Gd5B8Si2 (P4/mbm)

The starting structure is that of Dy5B8Si2 (P4/mbm), with Dy replaced by Gd.

VASP relaxed the atoms and the lattice in PBE+U, with PBE PAW potentials (B, Si, Gd), a 520 eV cutoff, Gaussian smearing of 0.1 eV, U = 6 eV on Gd f and 4×4×3 k-points along the computed cell's own vectors. The spins are collinear and spin–orbit coupling is left out, so no moment has an orbital part. An atom's moment is the part within a sphere round it, so the atoms' moments needn't add up to the cell's. In a test, a search of spin orders like the one below ended with antiparallel spins for three in four known antiferromagnets, and with parallel ones for seven in eight ferromagnets.

Computing times, on virtual CPUs of a shared Intel Xeon server
Method | k-points | Work | Runs | Total CPU time
PBE+U (VASP) | 4×4×3 | 1 cell of 30 atoms, relaxed | 4 | 32 h
A total includes any relaxation, mostly from another method's geometry, and further runs for band edges, spin states, other properties or references, whose cells and meshes can differ.

The PBE+U formation energy is against the pure elements, each relaxed by the same method, and has no fitted corrections. In a test on known compounds, such values lay typically 0.05 eV per atom from measured enthalpies, and over 0.18 in one case of ten. It doesn't show whether the crystal is stable against other compounds.

The crystal is tetragonal (P4/mbm). Its 30-atom cell in POSCAR format:
Gd5B8Si2
1.0
7.2933 0 0
0 7.2933 0
0 0 8.253
B Si Gd
16 4 10
Direct
0.1721 0.0392 0
0.8279 0.9608 0
0.9608 0.1721 0
0.3279 0.5392 0
0.0392 0.8279 0
0.6721 0.4608 0
0.5392 0.6721 0
0.4608 0.3279 0
0.0907 0.5907 0
0.9093 0.4093 0
0.4093 0.0907 0
0.5907 0.9093 0
0 0 0.1577
0 0 0.8423
0.5 0.5 0.8423
0.5 0.5 0.1577
0.1139 0.6139 0.5
0.8861 0.3861 0.5
0.3861 0.1139 0.5
0.6139 0.8861 0.5
0.6809 0.1809 0.2243
0.3191 0.8191 0.7757
0.3191 0.8191 0.2243
0.8191 0.6809 0.2243
0.8191 0.6809 0.7757
0.6809 0.1809 0.7757
0.1809 0.3191 0.7757
0.1809 0.3191 0.2243
0 0 0.5
0.5 0.5 0.5

Spin moments in μB, in the same order of atoms:
PBE+U: −0.01 −0.01 −0.01 −0.01 −0.01 −0.01 −0.01 −0.01 −0.02 −0.02 −0.02 −0.02 −0.03 −0.03 −0.03 −0.03 −0.04 −0.04 −0.04 −0.04 6.90 6.90 6.90 6.90 6.90 6.90 6.90 6.90 6.97 6.97

Property | Method and value
Net spin moment of the 30-atom cell | PBE+U gives 71.66 μB
Formation energy | PBE+U gives −0.611 eV/atom
Volume | PBE+U gives 14.63 Å³ per atom

In PBE+U the state given has parallel spins, and no gap or one of under 0.1 eV. Its spins started with sizes of 7 μB on Gd. The crystal was first relaxed from a start with parallel spins, and two other patterns of signs were then tried at that geometry. The first state is the one given. The nearest other had antiparallel spins that don't cancel, with a net moment of 57.53 μB for this cell, and lay within 1 meV per atom of Gd of it, above or below. So small a difference leaves the true order open. The relaxation kept the symmetry of the atoms and their starting spins. Any distortions of under 0.02 Å were then averaged out.